Relaxed structures: Sc6PTe3Se2

One point defect at a time was put into Sc6PTe3Se2: Te-on-Se antisite; Te vacancy (site 1 of 2). The perfect cell has 36 atoms. Its lattice was held, and the atoms relaxed.

A neutral Te-on-Se antisite in Sc6PTe3Se2 (C2/m), 36-atom cell, relaxed in r2SCAN:
36
Lattice="-1.1539 -5.9674 -6.6116 -1.1539 5.9674 -6.6116 9.1686 0 -6.6144" pbc="T T T"
Te 2.291 -0.031 -16.492
Sc 6.938 -4.108 -14.618
Sc 3.628 -1.828 -14.621
Sc 6.713 0.015 -14.637
Sc 3.528 1.861 -14.604
Sc 6.934 4.132 -14.613
Te 1.133 -1.977 -13.224
P 4.608 0.025 -13.217
Se 1.133 1.977 -13.224
Sc 5.655 -1.835 -11.838
Sc 2.536 0.093 -11.756
Sc 5.651 1.859 -11.833
Te -0.041 -3.888 -9.961
Te -0.025 -0.031 -9.956
Te 6.871 -3.907 -9.92
Te 3.437 -2.062 -9.926
Te 6.871 0.005 -9.92
Te 3.461 2.079 -9.876
Te -0.017 3.905 -9.911
Te 6.871 3.923 -9.92
Sc 0.884 -5.874 -8.08
Sc 1.227 -1.864 -8.009
Sc 4.408 -0.03 -8.019
Sc 1.181 1.73 -8.049
Se -1.154 -1.978 -6.626
Se 5.727 -1.978 -6.599
P 2.287 -0.038 -6.613
P 9.134 0.025 -6.623
Se -1.156 1.974 -6.617
Se 5.73 1.974 -6.608
Sc -0.108 -4.107 -5.233
Sc 3.347 -1.864 -5.217
Sc 0.166 -0.03 -5.206
Sc 7.029 0.015 -5.203
Sc 3.393 1.73 -5.176
Sc -0.209 4.139 -5.215

A neutral Te-on-Se antisite in Sc6PTe3Se2 (C2/m), 36-atom cell, relaxed in PBEsol:
36
Lattice="-1.1369 -5.8712 -6.5462 -1.1369 5.8712 -6.5462 9.0298 0 -6.5483" pbc="T T T"
Te 2.255 -0.041 -16.319
Sc 6.816 -4.013 -14.472
Sc 3.574 -1.823 -14.466
Sc 6.637 0.016 -14.495
Sc 3.46 1.857 -14.456
Sc 6.815 4.04 -14.464
Te 1.115 -1.939 -13.093
P 4.541 0.029 -13.082
Se 1.115 1.936 -13.093
Sc 5.582 -1.832 -11.724
Sc 5.581 1.858 -11.716
Sc 2.482 0.103 -11.626
Te -0.049 -3.809 -9.873
Te -0.025 -0.041 -9.867
Te 6.767 -3.84 -9.821
Te 3.382 -2.037 -9.833
Te 6.767 0.004 -9.821
Te 3.416 2.062 -9.767
Te -0.015 3.834 -9.807
Te 6.767 3.861 -9.821
Sc 0.885 -5.768 -8.014
Sc 1.146 1.715 -7.972
Sc 1.196 -1.862 -7.927
Sc 4.365 -0.031 -7.945
Se -1.136 -1.942 -6.563
P 8.992 0.029 -6.56
Se -1.137 1.936 -6.554
Se 5.64 -1.942 -6.531
P 2.252 -0.04 -6.547
Se 5.641 1.936 -6.54
Sc -0.093 -4.014 -5.184
Sc 3.307 -1.862 -5.167
Sc -0.207 4.048 -5.174
Sc 0.139 -0.031 -5.149
Sc 6.897 0.016 -5.147
Sc 3.358 1.715 -5.122

A neutral Te vacancy (site 1 of 2) in Sc6PTe3Se2 (C2/m), 36-atom cell, relaxed in r2SCAN:
{"group": "C2/m", "cell": {"a": 13.423, "b": 11.935, "c": 11.305, "beta": 115.91}, "sites": [["P", "2c", 0, 0, 0.5], ["P", "4i", 0.1696, 0.5, 0.8341], ["Sc", "4i", 0.011, 0, 0.7317], ["Sc", "4i", 0.1607, 0.5, 0.6053], ["Sc", "4i", 0.1768, 0.5, 0.062], ["Sc", "8j", 0.0233, 0.3467, 0.754], ["Sc", "8j", 0.1455, 0.1568, 0.5798], ["Sc", "8j", 0.1862, 0.1555, 0.0855], ["Se", "4h", 0, 0.3353, 0.5], ["Se", "8j", 0.1669, 0.1677, 0.8336], ["Te", "4g", 0, 0.3255, 0], ["Te", "4i", 0.1668, 0.5, 0.3329], ["Te", "8j", 0.1631, 0.1706, 0.33]]}

A neutral Te vacancy (site 1 of 2) in Sc6PTe3Se2 (C2/m), 36-atom cell, relaxed in PBEsol:
{"group": "C2/m", "cell": {"a": 13.288, "b": 11.742, "c": 11.154, "beta": 116.1}, "sites": [["P", "2c", 0, 0, 0.5], ["P", "4i", 0.1698, 0.5, 0.834], ["Sc", "4i", 0.011, 0, 0.7327], ["Sc", "4i", 0.1597, 0.5, 0.6025], ["Sc", "4i", 0.1772, 0.5, 0.0639], ["Sc", "8j", 0.0228, 0.3448, 0.7525], ["Sc", "8j", 0.1461, 0.1591, 0.5814], ["Sc", "8j", 0.1866, 0.1587, 0.0856], ["Se", "4h", 0, 0.3358, 0.5], ["Se", "8j", 0.1666, 0.1669, 0.8341], ["Te", "4g", 0, 0.3259, 0], ["Te", "4i", 0.1667, 0.5, 0.3326], ["Te", "8j", 0.1635, 0.1713, 0.3306]]}
